Relaxed structures: RbSO4F

In RbSO4F, one O atom in 16 (site 4 of 4) was replaced by N, P or Cl. All runs used one cell of 28 atoms, in which the atoms and the lattice relaxed.

RbSO4F (P-1), relaxed in PBE0:
{"group": "P-1", "cell": {"a": 5.575, "b": 5.849, "c": 7.719, "alpha": 99.89, "beta": 107.2, "gamma": 94.78}, "sites": [["F", "2i", 0.2192, 0.8621, 0.5456], ["O", "2i", 0.1895, 0.1677, 0.8638], ["O", "2i", 0.3246, 0.3637, 0.6497], ["O", "2i", 0.3584, 0.7073, 0.0794], ["O", "2i", 0.4464, 0.9706, 0.687], ["Rb", "2i", 0.1091, 0.3329, 0.2364], ["S", "2i", 0.3901, 0.2266, 0.7907]]}

N substituting for O (site 4 of 4) in RbSO4F (P-1), 1 in 16, spin-polarized, relaxed in r2SCAN:
28
Lattice="-5.125 -5.5904 -0.0151 3.3775 -1.5131 7.1007 -5.889 5.5822 -0.0346" pbc="T T T"
O -9.035 -1.632 0.469
O -3.546 -1.615 0.517
O -6.659 -1.225 0.977
O -1.17 -1.185 1.022
S -7.975 -1.584 1.451
S -2.481 -1.564 1.494
Rb -5.176 -4.057 1.678
Rb -5.573 1.545 1.668
O -8.578 -0.223 2.216
O -3.102 -0.212 2.264
O -2.858 2.946 2.449
O -2.478 -2.63 2.471
F -7.695 0.07 3.337
F -2.218 0.104 3.379
F -5.391 -1.632 3.735
F 0.063 -1.6 3.698
O -4.796 -4.466 4.579
O -5.151 1.101 4.573
N -4.516 -1.363 4.769
O 0.941 -1.294 4.818
Rb -2.034 -3.099 5.365
Rb -2.514 2.52 5.372
S -5.139 0.047 5.577
S 0.331 0.066 5.581
O -6.459 -0.333 6.046
O -0.981 -0.299 6.062
O 1.396 0.122 6.556
O -4.118 0.192 6.591

N substituting for O (site 4 of 4) in RbSO4F (P-1), 1 in 16, spin-polarized, relaxed in PBEsol:
28
Lattice="-5.0745 -5.7017 0.0481 3.3097 -1.5919 7.1143 -5.9287 5.7832 0.0215" pbc="T T T"
O -3.621 -1.773 0.621
O -4.025 3.991 0.561
O -1.25 -1.105 0.929
O -6.715 -1.132 0.99
S -7.985 -1.573 1.538
S -2.483 -1.597 1.513
Rb -5.149 -4.161 1.733
Rb -5.583 1.607 1.736
O -3.18 -0.295 2.297
O -8.653 -0.243 2.299
O -2.307 -2.647 2.505
O -2.804 3.074 2.488
F -7.721 0.182 3.348
F -2.236 0.17 3.32
F 0.026 -1.697 3.833
F -5.396 -1.661 3.896
O -4.971 -4.581 4.68
O -5.312 1.115 4.667
N -4.505 -1.311 4.888
O 0.965 -1.234 4.86
Rb -2.083 -3.121 5.44
Rb -2.614 2.621 5.431
S 0.272 0.076 5.632
S -5.178 0.072 5.687
O -6.452 -0.39 6.235
O -0.965 -0.4 6.219
O -3.667 -5.447 6.575
O -4.115 0.314 6.652

N substituting for O (site 4 of 4) in RbSO4F (P-1), 1 in 16, spin-polarized, relaxed in HSE06:
28
Lattice="-5.1358 -5.8663 -0.0086 3.3262 -1.5428 7.1679 -6.0226 5.9684 0.1303" pbc="T T T"
O -3.674 -1.88 0.657
O -4.104 4.063 0.671
O -1.364 -1.102 0.918
O -6.913 -1.105 0.993
S -2.552 -1.635 1.523
S -8.137 -1.593 1.562
Rb -5.223 -4.3 1.693
Rb -5.667 1.632 1.763
O -8.816 -0.277 2.341
O -3.256 -0.342 2.321
O -2.319 -2.642 2.525
O -2.833 3.258 2.579
F -2.325 0.133 3.28
F -7.892 0.163 3.324
F 0.067 -1.6 3.957
F -5.476 -1.591 4.054
O -5.066 -4.694 4.691
O -5.426 1.182 4.744
O 0.99 -1.13 4.926
N -4.577 -1.205 4.994
Rb -2.119 -3.09 5.514
Rb -2.68 2.848 5.581
S 0.289 0.171 5.71
S -5.256 0.186 5.781
O -0.908 -0.347 6.311
O -6.489 -0.295 6.356
O -3.732 -5.451 6.576
O -4.193 0.476 6.709

N substituting for O (site 4 of 4) in RbSO4F (P-1), 1 in 16, spin-polarized, relaxed in PBE0:
28
Lattice="-5.1297 -5.8047 0.0024 3.3373 -1.5539 7.1659 -6.0366 5.9263 0.11" pbc="T T T"
O -3.623 -1.779 0.584
O -4.064 4.082 0.618
O -1.289 -1.157 1.001
O -6.854 -1.136 1.056
S -2.548 -1.609 1.522
S -8.125 -1.564 1.57
Rb -5.194 -4.228 1.708
Rb -5.66 1.654 1.755
O -3.216 -0.275 2.28
O -8.777 -0.217 2.319
O -2.448 -2.631 2.53
O -2.919 3.221 2.582
F -2.323 0.131 3.306
F -7.884 0.173 3.348
F 0.053 -1.606 3.922
F -5.482 -1.586 4.022
O -4.951 -4.649 4.684
O -5.37 1.181 4.731
O 0.95 -1.197 4.942
N -4.601 -1.228 4.989
Rb -2.141 -3.102 5.499
Rb -2.696 2.789 5.572
S 0.29 0.141 5.698
S -5.264 0.175 5.766
O -0.964 -0.304 6.237
O -6.529 -0.269 6.3
O -3.756 -5.486 6.627
O -4.221 0.424 6.728

P substituting for O (site 4 of 4) in RbSO4F (P-1), 1 in 16, spin-polarized, relaxed in r2SCAN:
28
Lattice="-5.0304 -5.6128 -0.0392 3.4574 -1.616 7.0495 -6.2047 5.9817 0.0583" pbc="T T T"
O -9.227 -1.438 0.456
O -3.572 -1.555 0.602
O -6.846 -0.972 0.886
O -1.193 -1.058 1.035
S -8.135 -1.361 1.405
S -2.481 -1.455 1.546
Rb -5.125 -3.996 1.658
Rb -5.732 1.764 1.671
O -8.747 -0.005 2.185
O -3.12 -0.085 2.284
O -3.072 3.198 2.433
O -2.441 -2.494 2.553
F -7.832 0.305 3.283
F -2.19 0.333 3.332
F -5.465 -1.698 3.638
F 0.108 -1.619 3.706
O -4.755 -4.497 4.532
O -5.34 1.405 4.631
P -4.423 -1.416 4.84
O 0.957 -1.275 4.84
Rb -1.742 -3.338 5.338
Rb -2.819 2.881 5.403
S 0.288 0.077 5.579
S -5.312 0.349 5.655
O -1.014 -0.329 6.048
O -6.659 0.023 6.138
O 1.338 0.184 6.569
O -4.335 0.612 6.714

P substituting for O (site 4 of 4) in RbSO4F (P-1), 1 in 16, spin-polarized, relaxed in PBEsol:
28
Lattice="-4.9705 -5.6556 -0.0025 3.4414 -1.6967 7.0085 -6.3323 6.2071 0.1179" pbc="T T T"
O -4.339 4.303 0.483
O -3.63 -1.608 0.664
O -6.919 -0.843 0.905
O -1.247 -1.023 1.044
S -8.211 -1.238 1.436
S -2.518 -1.449 1.593
Rb -5.02 -4.087 1.72
Rb -5.734 1.815 1.658
O -8.852 0.128 2.163
O -3.199 -0.087 2.3
O -3.204 3.379 2.454
O -2.435 -2.472 2.624
F -7.926 0.525 3.235
F -2.264 0.417 3.311
F -5.519 -1.723 3.744
F 0.126 -1.662 3.759
O -4.704 -4.526 4.59
O -5.458 1.484 4.637
P -4.456 -1.34 4.911
O 0.995 -1.259 4.866
Rb -1.746 -3.388 5.333
Rb -3.012 3.074 5.443
S 0.302 0.08 5.599
S -5.388 0.434 5.679
O -0.992 -0.353 6.087
O -6.728 0.1 6.202
O 1.372 0.205 6.58
O -4.383 0.737 6.718

P substituting for O (site 4 of 4) in RbSO4F (P-1), 1 in 16, spin-polarized, relaxed in HSE06:
28
Lattice="-4.9886 -5.8087 0.0008 3.4025 -1.6991 7.0408 -6.5444 6.5388 0.3303" pbc="T T T"
O -3.697 -1.672 0.667
O -4.533 4.492 0.68
O -1.373 -0.993 1.045
O -7.193 -0.746 1.189
S -2.621 -1.439 1.593
Rb -4.998 -4.23 1.73
S -8.487 -1.138 1.668
Rb -5.803 1.846 1.741
O -3.309 -0.072 2.283
O -9.142 0.257 2.339
O -2.517 -2.408 2.651
O -3.499 3.693 2.721
F -2.392 0.443 3.233
F -8.247 0.695 3.354
F 0.133 -1.56 3.919
F -5.726 -1.62 4.037
O -4.711 -4.619 4.657
O -5.654 1.606 4.831
O 0.973 -1.168 4.993
P -4.622 -1.181 5.114
Rb -1.787 -3.447 5.294
S 0.295 0.196 5.697
Rb -3.273 3.387 5.711
S -5.56 0.595 5.885
O -0.99 -0.224 6.173
O -6.872 0.241 6.418
O -3.658 -5.439 6.682
O -4.566 0.936 6.9

Cl substituting for O (site 4 of 4) in RbSO4F (P-1), 1 in 16, spin-polarized, relaxed in r2SCAN:
28
Lattice="-5.1161 -5.5492 -0.1312 3.5791 -1.5312 7.1142 -6.2145 5.8196 -0.0154" pbc="T T T"
O -4.299 3.99 0.429
O -3.507 -1.516 0.557
O -7.04 -1.063 0.692
O -1.136 -1.021 1.009
S -8.323 -1.446 1.239
S -2.422 -1.427 1.517
Rb -5.295 -3.784 1.685
Rb -5.647 1.416 1.671
O -8.941 -0.074 1.981
O -3.06 -0.071 2.274
O -3.155 3.071 2.379
O -2.389 -2.476 2.51
F -8.042 0.281 3.077
F -5.803 -1.377 3.208
F -2.171 0.275 3.377
F 0.17 -1.66 3.712
O -4.731 -4.466 4.451
O -5.152 1.371 4.67
O 1.055 -1.318 4.818
Cl -4.44 -1.393 4.86
Rb -1.769 -3.198 5.333
Rb -2.53 2.917 5.304
S 0.416 0.035 5.575
S -5.172 0.435 5.767
O -0.879 -0.369 6.069
O -6.485 0.039 6.212
O 1.491 0.129 6.541
O -4.148 0.599 6.762

Cl substituting for O (site 4 of 4) in RbSO4F (P-1), 1 in 16, spin-polarized, relaxed in PBEsol:
28
Lattice="-5.0267 -5.6154 -0.047 3.5596 -1.6965 7.0949 -6.3696 6.1317 0.0117" pbc="T T T"
O -4.422 4.188 0.406
O -3.568 -1.564 0.608
O -7.049 -0.905 0.7
O -1.204 -0.966 1.052
S -8.322 -1.307 1.276
S -2.48 -1.412 1.572
Rb -5.652 1.574 1.631
Rb -5.264 -3.811 1.81
O -8.948 0.048 2.028
O -3.184 -0.066 2.286
O -3.214 3.251 2.319
O -2.414 -2.445 2.592
F -8.005 0.462 3.076
F -2.304 0.374 3.371
F -5.947 -1.631 3.463
F 0.191 -1.771 3.759
O -4.657 -4.578 4.538
O -5.317 1.44 4.693
O 1.096 -1.361 4.834
Cl -4.48 -1.293 4.965
Rb -1.794 -3.265 5.366
Rb -2.771 3.118 5.391
S 0.43 -0.017 5.58
S -5.279 0.523 5.82
O -0.853 -0.449 6.103
O -6.572 0.095 6.315
O 1.527 0.1 6.535
O -4.232 0.762 6.792
